Relaxed structures: Pb2SSe

Films of Pb2SSe with (100) faces were cut to different thicknesses. Each has the bulk's composition, and bare surfaces. Indices refer to the conventional cell of the ordered crystal (P4/nmm). On the cubic axes of the simpler crystal in which S and Se aren't told apart, (100) is of the type {110}. The in-plane lattice was held at the bulk's, and all atoms relaxed.

The (100) surface of Pb2SSe (P4/nmm), 4.3 Å film, relaxed in r2SCAN (VASP):
8
Lattice="4.298 0 0 0 12.1747 0 0 0 15.1438" pbc="T T F"
Pb 3.224 10.755 6.476
Pb 3.224 4.471 6.641
Se 3.224 7.628 6.678
S 3.224 1.495 6.995
S 1.075 10.679 8.149
Se 1.075 4.546 8.466
Pb 1.075 7.703 8.502
Pb 1.075 1.42 8.668

The (100) surface of Pb2SSe (P4/nmm), 6.4 Å film, relaxed in r2SCAN (VASP):
12
Lattice="4.298 0 0 0 12.1747 0 0 0 17.2875" pbc="T T F"
Se 3.224 7.401 6.529
Pb 3.224 4.771 6.562
S 3.224 1.251 6.677
Pb 3.224 10.92 6.661
Pb 1.075 1.495 8.644
Se 1.075 4.536 8.644
Pb 1.075 7.665 8.644
S 1.075 10.643 8.644
S 3.224 1.251 10.61
Pb 3.224 10.92 10.626
Pb 3.224 4.771 10.725
Se 3.224 7.401 10.758

The (100) surface of Pb2SSe (P4/nmm), 8.6 Å film, relaxed in r2SCAN (VASP):
16
Lattice="4.298 0 0 0 12.1747 0 0 0 19.4313" pbc="T T F"
Pb 3.224 10.526 6.437
Pb 3.224 4.263 6.472
Se 3.224 7.17 6.544
S 3.224 1.062 6.944
S 1.075 10.222 8.119
Se 1.075 4.11 8.326
Pb 1.075 7.41 8.412
Pb 1.075 1.201 8.659
Pb 3.224 10.974 10.772
Pb 3.224 4.764 11.019
Se 3.224 8.065 11.105
S 3.224 1.952 11.313
S 1.075 11.113 12.488
Se 1.075 5.004 12.887
Pb 1.075 1.648 12.994
Pb 1.075 7.912 12.96
